Relaxed structures: NaTiWO4

Sheets with different numbers of (0001) layers were taken from layered NaTiWO4, stacked as in the bulk. Each sheet stands free in vacuum, and its atoms and in-plane lattice relaxed.

A sheet of NaTiWO4 (P3m1), 1 layer, spin-polarized, relaxed in PBE+D3(BJ):
7
Lattice="2.8874 0 0 -1.4437 2.5006 0 0 0 21.07" pbc="T T F"
O 1.444 0.834 6.486
W 0 1.667 7.688
O 1.444 0.834 9.001
Na 0 0 10.75
O 0 1.667 12.217
Ti 1.444 0.834 13.538
O 0 1.667 14.567

A sheet of NaTiWO4 (P3m1), 2 layers, spin-polarized, relaxed in PBE+D3(BJ):
14
Lattice="2.8888 0 0 -1.4444 2.5018 0 0 0 31.6057" pbc="T T F"
O 1.444 0.834 6.497
W 0 1.668 7.697
O 1.444 0.834 9.008
Na 0 0 10.756
O 0 1.668 12.221
Ti 1.444 0.834 13.532
O 0 1.668 14.577
O 1.444 0.834 17.044
W 0 1.668 18.223
O 1.444 0.834 19.525
Na 0 0 21.276
O 0 1.668 22.739
Ti 1.444 0.834 24.061
O 0 1.668 25.089
